Relaxed structures: ZnPbO2

In a sheet of ZnPbO2, a fraction x of the Pb atoms was replaced by Ge. Every composition used one cell of 16 atoms with 4 of these sites, and the atoms and the in-plane lattice relaxed.

A sheet of ZnPbO2, relaxed in PBE (GPAW):
16
Lattice="7.9653 0 0 0 7.9653 0 0 0 14.5909" pbc="T T F"
Zn 1.991 1.991 6.465
Zn 5.974 1.991 6.465
Zn 1.991 5.974 6.465
Zn 5.974 5.974 6.465
O 1.991 0 6.883
O 5.974 0 6.883
O 0 1.991 6.883
O 3.983 1.991 6.883
O 1.991 3.983 6.883
O 5.974 3.983 6.883
O 0 5.974 6.883
O 3.983 5.974 6.883
Pb 0 0 8.093
Pb 3.983 0 8.093
Pb 0 3.983 8.093
Pb 3.983 3.983 8.093

A sheet of Zn4Pb3GeO8, relaxed in PBE (GPAW):
16
Lattice="7.8871 0 0 0 7.8871 0 0 0 14.6046" pbc="T T F"
Zn 1.957 1.957 6.494
Zn 5.93 1.957 6.494
Zn 1.957 5.93 6.494
Zn 5.93 5.93 6.494
O 3.944 1.943 6.898
O 1.943 3.944 6.898
O 5.944 3.944 6.898
O 3.944 5.944 6.898
O 1.866 0 6.962
O 6.021 0 6.962
O 0 1.866 6.962
O 0 6.021 6.962
Ge 0 0 7.864
Pb 3.944 3.944 8.112
Pb 3.944 0 8.163
Pb 0 3.944 8.163

A sheet of Zn2PbGeO4, relaxed in PBE (GPAW):
16
Lattice="7.8098 0 0 0 7.8098 0 0 0 14.5754" pbc="T T F"
Zn 1.952 1.952 6.485
Zn 5.857 1.952 6.485
Zn 1.952 5.857 6.485
Zn 5.857 5.857 6.485
O 1.874 0 6.94
O 5.936 0 6.94
O 0 1.874 6.94
O 3.905 2.031 6.94
O 2.031 3.905 6.94
O 5.778 3.905 6.94
O 3.905 5.778 6.94
O 0 5.936 6.94
Ge 0 0 7.848
Ge 3.905 3.905 7.848
Pb 3.905 0 8.195
Pb 0 3.905 8.195

A sheet of Zn4PbGe3O8, unstable to distortion according to a learned potential, relaxed in PBE (GPAW):
16
Lattice="7.7497 0 0 0 7.7497 0 0 0 14.5461" pbc="T T F"
Zn 1.914 1.914 6.48
Zn 5.836 1.914 6.48
Zn 1.914 5.836 6.48
Zn 5.836 5.836 6.48
O 3.875 1.814 6.889
O 1.814 3.875 6.889
O 5.936 3.875 6.889
O 3.875 5.936 6.889
O 1.898 0 7.006
O 5.852 0 7.006
O 0 1.898 7.006
O 0 5.852 7.006
Ge 3.875 0 7.881
Ge 0 3.875 7.881
Ge 0 0 7.963
Pb 3.875 3.875 8.142

A sheet of ZnGeO2, relaxed in PBE (GPAW):
16
Lattice="7.6974 0 0 0 7.6974 0 0 0 14.5168" pbc="T T F"
Zn 1.924 1.924 6.476
Zn 5.773 1.924 6.476
Zn 1.924 5.773 6.476
Zn 5.773 5.773 6.476
O 1.924 0 6.955
O 5.773 0 6.955
O 0 1.924 6.955
O 3.849 1.924 6.955
O 1.924 3.849 6.955
O 5.773 3.849 6.955
O 0 5.773 6.955
O 3.849 5.773 6.955
Ge 0 0 7.911
Ge 3.849 0 7.911
Ge 0 3.849 7.911
Ge 3.849 3.849 7.911
